Relaxed structures: Sc3In2N5

Biaxial strain was applied to Sc3In2N5 in the (100) plane. Positive strain is tensile. Indices refer to the conventional cell of the ordered crystal (Immm). On the cubic axes of the simpler crystal in which Sc and In aren't told apart, (100) is of the type {110}. The atoms and the rest of the lattice relaxed, so that the only stress is the imposed one.

Sc3In2N5 (Immm), relaxed in r2SCAN:
{"group": "Immm", "cell": {"a": 3.231, "b": 4.581, "c": 16.076}, "sites": [["In", "4i", 0, 0, 0.3983], ["N", "2d", 0, 0.5, 0], ["N", "4j", 0, 0.5, 0.206], ["N", "4j", 0, 0.5, 0.4006], ["Sc", "2a", 0, 0, 0], ["Sc", "4i", 0, 0, 0.2001]]}

Sc3In2N5 (Immm), relaxed in r2SCAN+SOC:
{"group": "Immm", "cell": {"a": 3.231, "b": 4.581, "c": 16.075}, "sites": [["In", "4i", 0, 0, 0.3983], ["N", "2d", 0, 0.5, 0], ["N", "4j", 0, 0.5, 0.206], ["N", "4j", 0, 0.5, 0.4007], ["Sc", "2a", 0, 0, 0], ["Sc", "4i", 0, 0, 0.2001]]}

Sc3In2N5 (Immm), -1.5% biaxial strain in the (100) plane, relaxed in r2SCAN:
{"group": "Immm", "cell": {"a": 3.257, "b": 4.512, "c": 15.835}, "sites": [["In", "4i", 0, 0, 0.3983], ["N", "2d", 0, 0.5, 0], ["N", "4j", 0, 0.5, 0.2062], ["N", "4j", 0, 0.5, 0.4008], ["Sc", "2a", 0, 0, 0], ["Sc", "4i", 0, 0, 0.2002]]}

Sc3In2N5 (Immm), -1.5% biaxial strain in the (100) plane, relaxed in PBEsol:
{"group": "Immm", "cell": {"a": 3.244, "b": 4.493, "c": 15.751}, "sites": [["In", "4i", 0, 0, 0.3979], ["N", "2d", 0, 0.5, 0], ["N", "4j", 0, 0.5, 0.2071], ["N", "4j", 0, 0.5, 0.4009], ["Sc", "2a", 0, 0, 0], ["Sc", "4i", 0, 0, 0.2001]]}

Sc3In2N5 (Immm), +1.5% biaxial strain in the (100) plane, relaxed in r2SCAN:
{"group": "Immm", "cell": {"a": 3.208, "b": 4.65, "c": 16.318}, "sites": [["In", "4i", 0, 0, 0.3983], ["N", "2d", 0, 0.5, 0], ["N", "4j", 0, 0.5, 0.2058], ["N", "4j", 0, 0.5, 0.4006], ["Sc", "2a", 0, 0, 0], ["Sc", "4i", 0, 0, 0.2001]]}

Sc3In2N5 (Immm), +1.5% biaxial strain in the (100) plane, relaxed in PBEsol:
{"group": "Immm", "cell": {"a": 3.193, "b": 4.63, "c": 16.231}, "sites": [["In", "4i", 0, 0, 0.3979], ["N", "2d", 0, 0.5, 0], ["N", "4j", 0, 0.5, 0.2066], ["N", "4j", 0, 0.5, 0.4007], ["Sc", "2a", 0, 0, 0], ["Sc", "4i", 0, 0, 0.2]]}

Sc3In2N5 (Immm), +3% biaxial strain in the (100) plane, relaxed in r2SCAN:
{"group": "Immm", "cell": {"a": 3.187, "b": 4.718, "c": 16.559}, "sites": [["In", "4i", 0, 0, 0.3982], ["N", "2d", 0, 0.5, 0], ["N", "4j", 0, 0.5, 0.2057], ["N", "4j", 0, 0.5, 0.4005], ["Sc", "2a", 0, 0, 0], ["Sc", "4i", 0, 0, 0.2]]}

Sc3In2N5 (Immm), +3% biaxial strain in the (100) plane, relaxed in PBEsol:
{"group": "Immm", "cell": {"a": 3.171, "b": 4.698, "c": 16.471}, "sites": [["In", "4i", 0, 0, 0.3979], ["N", "2d", 0, 0.5, 0], ["N", "4j", 0, 0.5, 0.2065], ["N", "4j", 0, 0.5, 0.4006], ["Sc", "2a", 0, 0, 0], ["Sc", "4i", 0, 0, 0.1999]]}

Sc3In2N5 (Immm), +3% biaxial strain in the (100) plane, relaxed in r2SCAN+SOC:
{"group": "Immm", "cell": {"a": 3.187, "b": 4.718, "c": 16.557}, "sites": [["In", "4i", 0, 0, 0.3982], ["N", "2d", 0, 0.5, 0], ["N", "4j", 0, 0.5, 0.2057], ["N", "4j", 0, 0.5, 0.4005], ["Sc", "2a", 0, 0, 0], ["Sc", "4i", 0, 0, 0.2]]}

Sc3In2N5 (Immm), +3% biaxial strain in the (100) plane, other dimensions held, relaxed in r2SCAN:
{"group": "Immm", "cell": {"a": 3.231, "b": 4.718, "c": 16.559}, "sites": [["In", "4i", 0, 0, 0.3983], ["N", "2d", 0, 0.5, 0], ["N", "4j", 0, 0.5, 0.2058], ["N", "4j", 0, 0.5, 0.4005], ["Sc", "2a", 0, 0, 0], ["Sc", "4i", 0, 0, 0.2002]]}

Sc3In2N5 (Immm), +3% biaxial strain in the (100) plane, other dimensions held, relaxed in PBEsol:
{"group": "Immm", "cell": {"a": 3.217, "b": 4.698, "c": 16.471}, "sites": [["In", "4i", 0, 0, 0.3979], ["N", "2d", 0, 0.5, 0], ["N", "4j", 0, 0.5, 0.2067], ["N", "4j", 0, 0.5, 0.4006], ["Sc", "2a", 0, 0, 0], ["Sc", "4i", 0, 0, 0.2001]]}
